Relaxed structures: SrNiSi2

The outermost plane of Ni on both faces of a (11-20) film of SrNiSi2 was replaced by Pd, Ir or Pt. The film has 20 atoms in its cell. They relaxed, at the in-plane lattice that an earlier step gave it.

A (11-20) film of SrNiSi2, about 10 Å thick (on the ordered crystal's own axes), relaxed in PBEsol:
20
Lattice="6.1698 -0.0003 0 -2.4617 6.2856 0 0 0 20.7946" pbc="T T F"
Sr -1.165 3.107 6.212
Si 0.261 6.139 6.435
Si 1.882 4.319 6.465
Ni 2.112 2.048 6.606
Sr 3.712 6.257 8.281
Si 3.224 1.257 8.457
Si 1.194 2.926 8.462
Ni 0.763 5.162 8.476
Ni 1.994 2.011 10.397
Sr 4.883 3.134 10.397
Si 1.952 4.435 10.397
Si -0.042 6.066 10.397
Si 3.224 1.257 12.338
Si 1.194 2.926 12.333
Ni 0.763 5.162 12.319
Sr 3.712 6.257 12.514
Ni 2.112 2.048 14.188
Si 1.882 4.319 14.329
Si 0.261 6.139 14.36
Sr -1.165 3.107 14.583

A (11-20) film of SrNiSi2, about 10 Å thick (on the ordered crystal's own axes), with Pd for the outermost Ni, relaxed in PBEsol:
20
Lattice="6.1698 -0.0003 0 -2.4617 6.2856 0 0 0 21.3722" pbc="T T F"
Sr -1.172 3.123 6.503
Pd 2.025 2.011 6.726
Si 1.935 4.406 6.742
Si 0.206 6.017 6.733
Sr -2.45 6.27 8.583
Si 3.254 1.237 8.746
Si 1.213 2.962 8.772
Ni 0.775 5.167 8.786
Ni 2.01 2.013 10.686
Sr 4.885 3.143 10.686
Si 1.99 4.468 10.686
Si -0.046 6.063 10.686
Si 3.254 1.237 12.626
Si 1.213 2.962 12.6
Ni 0.775 5.167 12.586
Sr -2.45 6.27 12.789
Pd 2.025 2.011 14.646
Si 1.935 4.406 14.63
Si 0.206 6.017 14.639
Sr -1.172 3.123 14.869

A (11-20) film of SrNiSi2, about 10 Å thick (on the ordered crystal's own axes), with Ir for the outermost Ni, relaxed in PBEsol:
20
Lattice="6.1698 -0.0003 0 -2.4617 6.2856 0 0 0 21.3722" pbc="T T F"
Sr -1.122 3.031 6.432
Si 1.856 4.385 6.725
Si 0.23 6.075 6.699
Ir 2.105 2.056 6.838
Sr -2.432 6.268 8.543
Si 3.238 1.256 8.77
Si 1.176 2.953 8.786
Ni 0.767 5.172 8.785
Ni 1.979 2.012 10.686
Sr 4.876 3.128 10.686
Si 1.991 4.474 10.686
Si -0.069 6.065 10.686
Si 3.238 1.256 12.602
Si 1.176 2.953 12.586
Ni 0.767 5.172 12.587
Sr -2.432 6.268 12.829
Ir 2.105 2.056 14.535
Si 1.856 4.385 14.647
Si 0.23 6.075 14.673
Sr -1.122 3.031 14.94

A (11-20) film of SrNiSi2, about 10 Å thick (on the ordered crystal's own axes), with Pt for the outermost Ni, relaxed in PBEsol:
20
Lattice="6.1698 -0.0003 0 -2.4617 6.2856 0 0 0 21.3722" pbc="T T F"
Sr -1.136 3.092 6.475
Si 1.945 4.419 6.729
Si 0.183 6.018 6.728
Pt 2.048 2.03 6.799
Sr -2.454 6.266 8.577
Si 3.273 1.232 8.769
Si 1.18 2.965 8.805
Ni 0.754 5.164 8.784
Ni 2.018 2.013 10.686
Sr 4.874 3.148 10.686
Si 1.999 4.486 10.686
Si -0.066 6.059 10.686
Si 3.273 1.232 12.603
Si 1.18 2.965 12.567
Ni 0.754 5.164 12.589
Sr -2.454 6.266 12.795
Pt 2.048 2.03 14.573
Si 1.945 4.419 14.643
Si 0.183 6.018 14.645
Sr -1.136 3.092 14.897
